Relaxed structures: Fe2NiGa

In Fe2NiGa, one Ga atom in 9 was replaced by Si or Hg. All runs used one cell of 36 atoms, in which the atoms and the lattice relaxed.

Si substituting for Ga in Fe2NiGa (I4/mmm), 1 in 9, spin-polarized, relaxed in PBEsol:
{"group": "I4/mmm", "cell": {"a": 10.405, "c": 7.492}, "sites": [["Fe", "4d", 0, 0.5, 0.25], ["Fe", "16k", 0.1669, 0.3331, 0.25], ["Fe", "16n", 0, 0.1654, 0.2513], ["Ga", "8h", 0.1673, 0.1673, 0], ["Ga", "8j", 0, 0.3343, 0.5], ["Ni", "2a", 0, 0, 0], ["Ni", "8h", 0.1629, 0.1629, 0.5], ["Ni", "8i", 0, 0.3323, 0], ["Si", "2b", 0, 0, 0.5]]}

Hg substituting for Ga in Fe2NiGa (I4/mmm), 1 in 9, spin-polarized, relaxed in PBEsol:
{"group": "I4/mmm", "cell": {"a": 10.478, "c": 7.57}, "sites": [["Fe", "4d", 0, 0.5, 0.25], ["Fe", "16k", 0.1662, 0.3338, 0.25], ["Fe", "16n", 0, 0.1708, 0.2454], ["Ga", "8h", 0.1664, 0.1664, 0], ["Ga", "8j", 0, 0.3334, 0.5], ["Hg", "2b", 0, 0, 0.5], ["Ni", "2a", 0, 0, 0], ["Ni", "8h", 0.1707, 0.1707, 0.5], ["Ni", "8i", 0, 0.3347, 0]]}
